Relaxed structures: MoP

In MoP, every Mo atom was replaced by Nb, Ta or W. Each began in the structure of MoP, and the atoms and the lattice relaxed within its symmetry.

NbP (P-6m2), held on the lattice of MoP, relaxed in PBEsol (VASP):
{"group": "P-6m2", "cell": {"a": 3.209, "c": 3.173}, "sites": [["Nb", "1e", "2/3", "1/3", 0], ["P", "1b", 0, 0, 0.5]]}
